Monoclinic Hf2Pd3Au4 from first principles

The starting structure is a calculated one from the Alexandria database (agm005654883).

Method
r2SCAN: meta-GGA DFT (our DFT code), gave the structure
HSE06: hybrid DFT (our DFT code), relaxed for itself
PBEsol: plane-wave DFT (our DFT code), relaxed for itself
PET-MAD-S 1.6: machine-learned potential, relaxed for itself

Computing times, on virtual CPUs of a shared AMD EPYC server
Method | k-points | One run
r2SCAN (our DFT code) | 9×9×4 | 2.3 min on 1 CPU
PBEsol (our DFT code) | 9×9×4 | 87 s on 1 CPU
r2SCAN+D3(BJ)-ATM (our DFT code) | 9×9×4 | 2.3 min on 2 CPUs
HSE06 (our DFT code) | 9×9×4 | 1.8 min on 12 CPUs
PET-MAD-S 1.6 | n/a | under 1 s on 1 CPU
One run is the wall time to compute the 9-atom cell from scratch, at fixed geometry with those k-points, plus any analysis of its bands, orbitals and charges, which differs between methods.

HSE06 tends to make a metal's bands too wide and its moments too large, so a GGA is often nearer to measurement. The density of states is a broadened average over interpolated bands, and can be 20% or more from the value at the Fermi level itself.

Structure
The crystal is monoclinic (C2/m). Its primitive cell in extended XYZ format, in Å:
9
Lattice="-1.9984 4.6702 0.0008 1.9984 4.6702 0.0008 0 -3.1203 -8.1573" pbc="T T T"
Pd 0 0 0
Pd 0 1.696 -3.583
Pd 0 4.525 -4.573
Hf 0 0.68 -6.269
Hf 0 5.54 -1.887
Au 0 -1.012 -2.725
Au 0 7.232 -5.43
Au 0 2.782 -0.894
Au 0 3.438 -7.262

Stability
At 0 K, PBEsol finds no imaginary vibration at the zone centre.

Properties
Property | Method and value
Formation energy (eV/atom) | r2SCAN gives −0.631, HSE06 gives −0.690, PBEsol gives −0.639, PET-MAD-S 1.6 gives −0.625
Volume per atom (Å³) | r2SCAN gives 16.92, HSE06 gives 16.95, PBEsol gives 16.55, PET-MAD-S 1.6 gives 16.85
Bulk modulus (GPa) | PBEsol gives 189, PET-MAD-S 1.6 gives 159
Density of states at E_F (states/eV per atom) | r2SCAN gives 0.30, HSE06 gives 0.24, PBEsol gives 0.31
Shear modulus (GPa) | PBEsol gives 64, PET-MAD-S 1.6 gives 51
Debye temperature from elasticity (K) | PBEsol gives 259, PET-MAD-S 1.6 gives 232

It has no band gap in r2SCAN. It has none in HSE06 either. GAM in the program VASP disagrees on the formation energy, giving −0.426 eV/atom.